Tetragonal Pt9AlSn2 from first principles

The starting structure is a calculated one from the Alexandria database (agm005837912).

We optimised the atoms and lattice with plane-wave r2SCAN in VASP, keeping the symmetry. For comparison we relaxed it with the machine-learned potential MACE-MPA-0.

Computing times, on virtual CPUs of a shared Intel Xeon server
Method | k-points | One run
r2SCAN (VASP) | 9×9×3 | not given
r2SCAN (GPAW) | 9×9×3 | 4.2 min on 8 CPUs
SCAN (VASP) | 9×9×3 | not given
MACE-MPA-0 | n/a | under 1 s on 1 CPU
One run is the wall time to compute the 12-atom cell from scratch, at fixed geometry with those k-points, plus any analysis of its bands, orbitals and charges, which differs between methods.

The density of states is a broadened average over interpolated bands, and can be 20% or more from the value at the Fermi level itself.

data_Pt9AlSn2
_symmetry_space_group_name_H-M 'P4/mmm'
_symmetry_Int_Tables_number 123
_cell_length_a 3.983
_cell_length_b 3.983
_cell_length_c 11.964
_cell_angle_alpha 90
_cell_angle_beta 90
_cell_angle_gamma 90
loop_
_atom_site_label
_atom_site_fract_x
_atom_site_fract_y
_atom_site_fract_z
Al1 0.5 0.5 0
Sn1 0.5 0.5 0.3277
Pt1 0 0 0
Pt2 0 0.5 0.5
Pt3 0 0 0.3297
Pt4 0 0.5 0.1569

Property | r2SCAN | MACE-MPA-0
Formation energy (eV/atom) | −0.509 | −0.498
Volume per atom (Å³) | 15.82 | 16.17
Bulk modulus (GPa) | n/a | 214
Density of states within 0.4 eV of E_F (states/eV per atom) | 0.39 | n/a

It has no band gap in r2SCAN, and the states at the Fermi level are mainly Pt d.

At 0 K, MACE-MPA-0 finds no imaginary vibration in a supercell of 48 atoms.